Relaxed structures: Ir2RhAl3

One point defect at a time was put into Ir2RhAl3: Rh vacancy; Ir vacancy; Al-on-Ir antisite. The perfect cell has 24 atoms. Its lattice was held, and the atoms relaxed.

Ir2RhAl3 (P4/mmm), relaxed in r2SCAN (our DFT code):
{"group": "P4/mmm", "cell": {"a": 2.987, "c": 8.965}, "sites": [["Al", "1d", 0.5, 0.5, 0.5], ["Al", "2h", 0.5, 0.5, 0.1638], ["Ir", "2g", 0, 0, 0.3325], ["Rh", "1a", 0, 0, 0]]}

Ir2RhAl3 (P4/mmm), relaxed in PBEsol (our DFT code):
{"group": "P4/mmm", "cell": {"a": 2.983, "c": 8.951}, "sites": [["Al", "1d", 0.5, 0.5, 0.5], ["Al", "2h", 0.5, 0.5, 0.1636], ["Ir", "2g", 0, 0, 0.3325], ["Rh", "1a", 0, 0, 0]]}

Ir2RhAl3 (P4/mmm), relaxed in OFR2 (VASP):
{"group": "P4/mmm", "cell": {"a": 2.983, "c": 8.95}, "sites": [["Al", "1d", 0.5, 0.5, 0.5], ["Al", "2h", 0.5, 0.5, 0.1636], ["Ir", "2g", 0, 0, 0.3324], ["Rh", "1a", 0, 0, 0]]}

Ir2RhAl3 (P4/mmm), relaxed in r2SCAN+SOC (our DFT code):
{"group": "P4/mmm", "cell": {"a": 2.987, "c": 8.965}, "sites": [["Al", "1d", 0.5, 0.5, 0.5], ["Al", "2h", 0.5, 0.5, 0.1638], ["Ir", "2g", 0, 0, 0.3325], ["Rh", "1a", 0, 0, 0]]}

A neutral Rh vacancy in Ir2RhAl3 (P4/mmm), 24-atom cell, relaxed in r2SCAN (our DFT code):
{"group": "I4/mmm", "cell": {"a": 5.974, "c": 17.93}, "sites": [["Al", "8f", 0.25, 0.25, 0.25], ["Al", "16m", 0.2434, 0.2434, 0.08], ["Ir", "4e", 0, 0, 0.1674], ["Ir", "4e", 0, 0, 0.336], ["Ir", "8g", 0, 0.5, 0.1656], ["Rh", "2b", 0, 0, 0.5], ["Rh", "4c", 0, 0.5, 0]]}

A neutral Rh vacancy in Ir2RhAl3 (P4/mmm), 24-atom cell, relaxed in PBEsol (our DFT code):
{"group": "I4/mmm", "cell": {"a": 5.966, "c": 17.901}, "sites": [["Al", "8f", 0.25, 0.25, 0.25], ["Al", "16m", 0.243, 0.243, 0.0798], ["Ir", "4e", 0, 0, 0.1676], ["Ir", "4e", 0, 0, 0.3361], ["Ir", "8g", 0, 0.5, 0.1656], ["Rh", "2b", 0, 0, 0.5], ["Rh", "4c", 0, 0.5, 0]]}

A neutral Rh vacancy in Ir2RhAl3 (P4/mmm), 24-atom cell, relaxed in OFR2 (VASP):
{"group": "I4/mmm", "cell": {"a": 5.966, "c": 17.9}, "sites": [["Al", "8f", 0.25, 0.25, 0.25], ["Al", "16m", 0.2431, 0.2431, 0.0798], ["Ir", "4e", 0, 0, 0.1674], ["Ir", "4e", 0, 0, 0.3362], ["Ir", "8g", 0, 0.5, 0.1656], ["Rh", "2b", 0, 0, 0.5], ["Rh", "4c", 0, 0.5, 0]]}

A neutral Rh vacancy in Ir2RhAl3 (P4/mmm), 24-atom cell, relaxed in r2SCAN+SOC (our DFT code):
{"group": "I4/mmm", "cell": {"a": 5.974, "c": 17.93}, "sites": [["Al", "8f", 0.25, 0.25, 0.25], ["Al", "16m", 0.2432, 0.2432, 0.08], ["Ir", "4e", 0, 0, 0.1675], ["Ir", "4e", 0, 0, 0.336], ["Ir", "8g", 0, 0.5, 0.1656], ["Rh", "2b", 0, 0, 0.5], ["Rh", "4c", 0, 0.5, 0]]}

A neutral Ir vacancy in Ir2RhAl3 (P4/mmm), 24-atom cell, relaxed in r2SCAN (our DFT code):
{"group": "I4mm", "cell": {"a": 5.974, "c": 17.93}, "sites": [["Al", "8c", 0.2423, 0.2423, 0.2473], ["Al", "8c", 0.2423, 0.2423, 0.0853], ["Al", "8c", 0.2495, 0.2495, 0.9175], ["Ir", "2a", 0, 0, 0.3352], ["Ir", "2a", 0, 0, 0.6662], ["Ir", "2a", 0, 0, 0.8311], ["Ir", "4b", 0, 0.5, 0.1663], ["Ir", "4b", 0, 0.5, 0.3333], ["Rh", "2a", 0, 0, 0.5025], ["Rh", "2a", 0, 0, 0.9979], ["Rh", "4b", 0, 0.5, 0.0007]]}

A neutral Ir vacancy in Ir2RhAl3 (P4/mmm), 24-atom cell, relaxed in PBEsol (our DFT code):
{"group": "I4mm", "cell": {"a": 5.966, "c": 17.901}, "sites": [["Al", "8c", 0.2419, 0.2419, 0.2472], ["Al", "8c", 0.242, 0.242, 0.0852], ["Al", "8c", 0.2496, 0.2496, 0.9176], ["Ir", "2a", 0, 0, 0.3354], ["Ir", "2a", 0, 0, 0.6662], ["Ir", "2a", 0, 0, 0.831], ["Ir", "4b", 0, 0.5, 0.1663], ["Ir", "4b", 0, 0.5, 0.3332], ["Rh", "2a", 0, 0, 0.5027], ["Rh", "2a", 0, 0, 0.9977], ["Rh", "4b", 0, 0.5, 0.0008]]}

A neutral Ir vacancy in Ir2RhAl3 (P4/mmm), 24-atom cell, relaxed in OFR2 (VASP):
{"group": "I4mm", "cell": {"a": 5.966, "c": 17.9}, "sites": [["Al", "8c", 0.2419, 0.2419, 0.0853], ["Al", "8c", 0.242, 0.242, 0.2472], ["Al", "8c", 0.2496, 0.2496, 0.9176], ["Ir", "2a", 0, 0, 0.3352], ["Ir", "2a", 0, 0, 0.6661], ["Ir", "2a", 0, 0, 0.831], ["Ir", "4b", 0, 0.5, 0.1662], ["Ir", "4b", 0, 0.5, 0.3333], ["Rh", "2a", 0, 0, 0.5027], ["Rh", "2a", 0, 0, 0.9978], ["Rh", "4b", 0, 0.5, 0.0007]]}

A neutral Ir vacancy in Ir2RhAl3 (P4/mmm), 24-atom cell, relaxed in r2SCAN+SOC (our DFT code):
{"group": "I4mm", "cell": {"a": 5.974, "c": 17.93}, "sites": [["Al", "8c", 0.2418, 0.2418, 0.2472], ["Al", "8c", 0.2419, 0.2419, 0.0854], ["Al", "8c", 0.2495, 0.2495, 0.9175], ["Ir", "2a", 0, 0, 0.3353], ["Ir", "2a", 0, 0, 0.6662], ["Ir", "2a", 0, 0, 0.8309], ["Ir", "4b", 0, 0.5, 0.1663], ["Ir", "4b", 0, 0.5, 0.3332], ["Rh", "2a", 0, 0, 0.5026], ["Rh", "2a", 0, 0, 0.9978], ["Rh", "4b", 0, 0.5, 0.0007]]}

A neutral Al-on-Ir antisite in Ir2RhAl3 (P4/mmm), 24-atom cell, relaxed in r2SCAN (our DFT code):
{"group": "I4mm", "cell": {"a": 5.974, "c": 17.93}, "sites": [["Al", "2a", 0, 0, 0.1649], ["Al", "8c", 0.2452, 0.2452, 0.5804], ["Al", "8c", 0.2462, 0.2462, 0.7513], ["Al", "8c", 0.2498, 0.2498, 0.9183], ["Ir", "2a", 0, 0, 0.3309], ["Ir", "2a", 0, 0, 0.6662], ["Ir", "2a", 0, 0, 0.835], ["Ir", "4b", 0, 0.5, 0.1666], ["Ir", "4b", 0, 0.5, 0.3343], ["Rh", "2a", 0, 0, 0.0034], ["Rh", "2a", 0, 0, 0.4985], ["Rh", "4b", 0, 0.5, 0.4997]]}

A neutral Al-on-Ir antisite in Ir2RhAl3 (P4/mmm), 24-atom cell, relaxed in PBEsol (our DFT code):
{"group": "I4mm", "cell": {"a": 5.966, "c": 17.901}, "sites": [["Al", "2a", 0, 0, 0.1648], ["Al", "8c", 0.2448, 0.2448, 0.5801], ["Al", "8c", 0.246, 0.246, 0.7514], ["Al", "8c", 0.2497, 0.2497, 0.9184], ["Ir", "2a", 0, 0, 0.3309], ["Ir", "2a", 0, 0, 0.6662], ["Ir", "2a", 0, 0, 0.8351], ["Ir", "4b", 0, 0.5, 0.1666], ["Ir", "4b", 0, 0.5, 0.3343], ["Rh", "2a", 0, 0, 0.0035], ["Rh", "2a", 0, 0, 0.4983], ["Rh", "4b", 0, 0.5, 0.4997]]}

A neutral Al-on-Ir antisite in Ir2RhAl3 (P4/mmm), 24-atom cell, relaxed in OFR2 (VASP):
{"group": "I4mm", "cell": {"a": 5.966, "c": 17.9}, "sites": [["Al", "2a", 0, 0, 0.165], ["Al", "8c", 0.2453, 0.2453, 0.5803], ["Al", "8c", 0.2462, 0.2462, 0.7513], ["Al", "8c", 0.2498, 0.2498, 0.9184], ["Ir", "2a", 0, 0, 0.3307], ["Ir", "2a", 0, 0, 0.6661], ["Ir", "2a", 0, 0, 0.8351], ["Ir", "4b", 0, 0.5, 0.1666], ["Ir", "4b", 0, 0.5, 0.3343], ["Rh", "2a", 0, 0, 0.0035], ["Rh", "2a", 0, 0, 0.4983], ["Rh", "4b", 0, 0.5, 0.4997]]}

A neutral Al-on-Ir antisite in Ir2RhAl3 (P4/mmm), 24-atom cell, relaxed in r2SCAN+SOC (our DFT code):
{"group": "I4mm", "cell": {"a": 5.974, "c": 17.93}, "sites": [["Al", "2a", 0, 0, 0.165], ["Al", "8c", 0.2453, 0.2453, 0.5804], ["Al", "8c", 0.2465, 0.2465, 0.7513], ["Al", "8c", 0.2498, 0.2498, 0.9183], ["Ir", "2a", 0, 0, 0.3311], ["Ir", "2a", 0, 0, 0.6662], ["Ir", "2a", 0, 0, 0.8349], ["Ir", "4b", 0, 0.5, 0.1666], ["Ir", "4b", 0, 0.5, 0.3342], ["Rh", "2a", 0, 0, 0.0032], ["Rh", "2a", 0, 0, 0.4985], ["Rh", "4b", 0, 0.5, 0.4997]]}
